Relaxed structures: SbGaSeTe2

Hydrostatic pressure was applied to SbGaSeTe2. The atoms and the lattice relaxed at each pressure.

SbGaSeTe2 (R3m), unstable to distortion according to a learned potential, relaxed in r2SCAN+D3(BJ) (VASP):
{"group": "R3m", "cell": {"a": 4.058, "c": 29.578}, "sites": [["Ga", "3a", 0, 0, 0.1058], ["Sb", "3a", 0, 0, 0.8899], ["Se", "3a", 0, 0, 0.4948], ["Te", "3a", 0, 0, 0.2834], ["Te", "3a", 0, 0, 0.7262]]}

SbGaSeTe2 (R3m), unstable to distortion according to a learned potential, relaxed in rev-vdW-DF2 (Quantum ESPRESSO):
{"group": "R3m", "cell": {"a": 4.093, "c": 29.063}, "sites": [["Ga", "3a", 0, 0, 0.8959], ["Sb", "3a", 0, 0, 0.1085], ["Se", "3a", 0, 0, 0.5051], ["Te", "3a", 0, 0, 0.2775], ["Te", "3a", 0, 0, 0.713]]}

SbGaSeTe2 (R3m), unstable to distortion according to a learned potential, relaxed in LDA (VASP):
{"group": "R3m", "cell": {"a": 4.016, "c": 28.293}, "sites": [["Ga", "3a", 0, 0, 0.1042], ["Sb", "3a", 0, 0, 0.8915], ["Se", "3a", 0, 0, 0.4942], ["Te", "3a", 0, 0, 0.2886], ["Te", "3a", 0, 0, 0.7214]]}

SbGaSeTe2 (R3m), unstable to distortion according to a learned potential, relaxed in r2SCAN+rVV10 (VASP):
{"group": "R3m", "cell": {"a": 4.065, "c": 29.624}, "sites": [["Ga", "3a", 0, 0, 0.8945], ["Sb", "3a", 0, 0, 0.11], ["Se", "3a", 0, 0, 0.5052], ["Te", "3a", 0, 0, 0.2739], ["Te", "3a", 0, 0, 0.7164]]}

SbGaSeTe2 (R3m), unstable to distortion according to a learned potential, relaxed in vdW-DF-C09 (SIESTA):
{"group": "R3m", "cell": {"a": 4.079, "c": 28.687}, "sites": [["Ga", "3a", 0, 0, 0.1036], ["Sb", "3a", 0, 0, 0.8924], ["Se", "3a", 0, 0, 0.4938], ["Te", "3a", 0, 0, 0.2894], ["Te", "3a", 0, 0, 0.7208]]}

SbGaSeTe2 (R3m), at 1 GPa, relaxed in r2SCAN+D3(BJ) (VASP):
{"group": "R3m", "cell": {"a": 4.034, "c": 29.007}, "sites": [["Ga", "3a", 0, 0, 0.105], ["Sb", "3a", 0, 0, 0.8907], ["Se", "3a", 0, 0, 0.4944], ["Te", "3a", 0, 0, 0.2855], ["Te", "3a", 0, 0, 0.7243]]}

SbGaSeTe2 (R3m), at 1 GPa, relaxed in rev-vdW-DF2 (Quantum ESPRESSO):
{"group": "R3m", "cell": {"a": 4.068, "c": 28.578}, "sites": [["Ga", "3a", 0, 0, 0.8963], ["Sb", "3a", 0, 0, 0.1078], ["Se", "3a", 0, 0, 0.5055], ["Te", "3a", 0, 0, 0.2792], ["Te", "3a", 0, 0, 0.7111]]}

SbGaSeTe2 (R3m), at 1 GPa, relaxed in LDA (VASP):
{"group": "R3m", "cell": {"a": 3.994, "c": 27.96}, "sites": [["Ga", "3a", 0, 0, 0.8961], ["Sb", "3a", 0, 0, 0.108], ["Se", "3a", 0, 0, 0.5061], ["Te", "3a", 0, 0, 0.2798], ["Te", "3a", 0, 0, 0.71]]}

SbGaSeTe2 (R3m), at 1 GPa, relaxed in r2SCAN+rVV10 (VASP):
{"group": "R3m", "cell": {"a": 4.04, "c": 29.125}, "sites": [["Ga", "3a", 0, 0, 0.105], ["Sb", "3a", 0, 0, 0.8907], ["Se", "3a", 0, 0, 0.4944], ["Te", "3a", 0, 0, 0.2854], ["Te", "3a", 0, 0, 0.7244]]}

SbGaSeTe2 (R3m), at 1 GPa, relaxed in vdW-DF-C09 (SIESTA):
{"group": "R3m", "cell": {"a": 4.059, "c": 28.379}, "sites": [["Ga", "3a", 0, 0, 0.1035], ["Sb", "3a", 0, 0, 0.8928], ["Se", "3a", 0, 0, 0.4934], ["Te", "3a", 0, 0, 0.2904], ["Te", "3a", 0, 0, 0.7199]]}

SbGaSeTe2 (R3m), at 2 GPa, relaxed in r2SCAN+D3(BJ) (VASP):
{"group": "R3m", "cell": {"a": 4.012, "c": 28.617}, "sites": [["Ga", "3a", 0, 0, 0.1046], ["Sb", "3a", 0, 0, 0.8913], ["Se", "3a", 0, 0, 0.4941], ["Te", "3a", 0, 0, 0.287], ["Te", "3a", 0, 0, 0.7229]]}

SbGaSeTe2 (R3m), at 2 GPa, relaxed in rev-vdW-DF2 (Quantum ESPRESSO):
{"group": "R3m", "cell": {"a": 4.045, "c": 28.247}, "sites": [["Ga", "3a", 0, 0, 0.1035], ["Sb", "3a", 0, 0, 0.8926], ["Se", "3a", 0, 0, 0.4941], ["Te", "3a", 0, 0, 0.2901], ["Te", "3a", 0, 0, 0.7197]]}

SbGaSeTe2 (R3m), at 2 GPa, relaxed in LDA (VASP):
{"group": "R3m", "cell": {"a": 3.972, "c": 27.723}, "sites": [["Ga", "3a", 0, 0, 0.1038], ["Sb", "3a", 0, 0, 0.8923], ["Se", "3a", 0, 0, 0.4936], ["Te", "3a", 0, 0, 0.291], ["Te", "3a", 0, 0, 0.7192]]}

SbGaSeTe2 (R3m), at 2 GPa, relaxed in r2SCAN+rVV10 (VASP):
{"group": "R3m", "cell": {"a": 4.019, "c": 28.722}, "sites": [["Ga", "3a", 0, 0, 0.8954], ["Sb", "3a", 0, 0, 0.1087], ["Se", "3a", 0, 0, 0.5058], ["Te", "3a", 0, 0, 0.277], ["Te", "3a", 0, 0, 0.7131]]}

SbGaSeTe2 (R3m), at 2 GPa, relaxed in vdW-DF-C09 (SIESTA):
{"group": "R3m", "cell": {"a": 4.03, "c": 28.205}, "sites": [["Ga", "3a", 0, 0, 0.1036], ["Sb", "3a", 0, 0, 0.893], ["Se", "3a", 0, 0, 0.4931], ["Te", "3a", 0, 0, 0.2912], ["Te", "3a", 0, 0, 0.7192]]}

SbGaSeTe2 (R3m), at 4 GPa, relaxed in r2SCAN+D3(BJ) (VASP):
{"group": "R3m", "cell": {"a": 3.972, "c": 28.048}, "sites": [["Ga", "3a", 0, 0, 0.1042], ["Sb", "3a", 0, 0, 0.892], ["Se", "3a", 0, 0, 0.4937], ["Te", "3a", 0, 0, 0.2891], ["Te", "3a", 0, 0, 0.721]]}

SbGaSeTe2 (R3m), at 4 GPa, relaxed in rev-vdW-DF2 (Quantum ESPRESSO):
{"group": "R3m", "cell": {"a": 4.0, "c": 27.827}, "sites": [["Ga", "3a", 0, 0, 0.1035], ["Sb", "3a", 0, 0, 0.8931], ["Se", "3a", 0, 0, 0.4936], ["Te", "3a", 0, 0, 0.2918], ["Te", "3a", 0, 0, 0.7181]]}

SbGaSeTe2 (R3m), at 4 GPa, relaxed in LDA (VASP):
{"group": "R3m", "cell": {"a": 3.931, "c": 27.413}, "sites": [["Ga", "3a", 0, 0, 0.1039], ["Sb", "3a", 0, 0, 0.8927], ["Se", "3a", 0, 0, 0.4931], ["Te", "3a", 0, 0, 0.2924], ["Te", "3a", 0, 0, 0.718]]}

SbGaSeTe2 (R3m), at 4 GPa, relaxed in r2SCAN+rVV10 (VASP):
{"group": "R3m", "cell": {"a": 3.981, "c": 28.145}, "sites": [["Ga", "3a", 0, 0, 0.1042], ["Sb", "3a", 0, 0, 0.892], ["Se", "3a", 0, 0, 0.4937], ["Te", "3a", 0, 0, 0.289], ["Te", "3a", 0, 0, 0.7211]]}

SbGaSeTe2 (R3m), at 4 GPa, relaxed in vdW-DF-C09 (SIESTA):
{"group": "R3m", "cell": {"a": 3.995, "c": 27.846}, "sites": [["Ga", "3a", 0, 0, 0.1035], ["Sb", "3a", 0, 0, 0.8933], ["Se", "3a", 0, 0, 0.4928], ["Te", "3a", 0, 0, 0.2924], ["Te", "3a", 0, 0, 0.718]]}
